Relaxed structures: AlBN2

In AlBN2, every N atom was replaced by P or As. Each began in the structure of AlBN2, and the atoms and the lattice relaxed within its symmetry.

AlBN2 (P-6m2), unstable to distortion according to a learned potential, relaxed in PBE+D3(BJ) (VASP):
{"group": "P-6m2", "cell": {"a": 2.868, "c": 27.462}, "sites": [["Al", "2g", 0, 0, 0.124], ["Al", "2g", 0, 0, 0.2511], ["B", "1a", 0, 0, 0], ["B", "1b", 0, 0, 0.5], ["B", "2g", 0, 0, 0.3757], ["N", "1e", "2/3", "1/3", 0], ["N", "1f", "2/3", "1/3", 0.5], ["N", "2h", "1/3", "2/3", 0.1236], ["N", "2h", "1/3", "2/3", 0.3758], ["N", "2i", "2/3", "1/3", 0.2515]]}

AlBN2 (P-6m2), unstable to distortion according to a learned potential, relaxed in LDA (CP2K):
{"group": "P-6m2", "cell": {"a": 2.83, "c": 27.272}, "sites": [["Al", "2g", 0, 0, 0.1252], ["Al", "2g", 0, 0, 0.2545], ["B", "1a", 0, 0, 0], ["B", "1b", 0, 0, 0.5], ["B", "2g", 0, 0, 0.3797], ["N", "1e", "2/3", "1/3", 0], ["N", "1f", "2/3", "1/3", 0.5], ["N", "2h", "1/3", "2/3", 0.125], ["N", "2h", "1/3", "2/3", 0.3797], ["N", "2i", "2/3", "1/3", 0.2548]]}

AlBP2 (P-6m2), unstable to distortion according to a learned potential, relaxed in PBE+D3(BJ) (VASP):
{"group": "P-6m2", "cell": {"a": 3.259, "c": 25.246}, "sites": [["Al", "2g", 0, 0, 0.0923], ["Al", "2g", 0, 0, 0.2773], ["B", "1a", 0, 0, 0], ["B", "1b", 0, 0, 0.5], ["B", "2g", 0, 0, 0.3624], ["P", "1e", "2/3", "1/3", 0], ["P", "1f", "2/3", "1/3", 0.5], ["P", "2h", "1/3", "2/3", 0.1535], ["P", "2h", "1/3", "2/3", 0.3759], ["P", "2i", "2/3", "1/3", 0.2167]]}

AlBP2 (P-6m2), unstable to distortion according to a learned potential, relaxed in LDA (CP2K):
{"group": "P-6m2", "cell": {"a": 3.259, "c": 25.153}, "sites": [["Al", "2g", 0, 0, 0.0926], ["Al", "2g", 0, 0, 0.2759], ["B", "1a", 0, 0, 0], ["B", "1b", 0, 0, 0.5], ["B", "2g", 0, 0, 0.3609], ["P", "1e", "2/3", "1/3", 0], ["P", "1f", "2/3", "1/3", 0.5], ["P", "2h", "1/3", "2/3", 0.1526], ["P", "2h", "1/3", "2/3", 0.3745], ["P", "2i", "2/3", "1/3", 0.2164]]}

AlBAs2 (P-6m2), unstable to distortion according to a learned potential, relaxed in LDA (CP2K):
{"group": "P-6m2", "cell": {"a": 3.414, "c": 27.543}, "sites": [["Al", "2g", 0, 0, 0.0842], ["Al", "2g", 0, 0, 0.289], ["As", "1e", "2/3", "1/3", 0], ["As", "1f", "2/3", "1/3", 0.5], ["As", "2h", "1/3", "2/3", 0.1349], ["As", "2h", "1/3", "2/3", 0.3834], ["As", "2i", "2/3", "1/3", 0.2351], ["B", "1a", 0, 0, 0], ["B", "1b", 0, 0, 0.5], ["B", "2g", 0, 0, 0.3666]]}
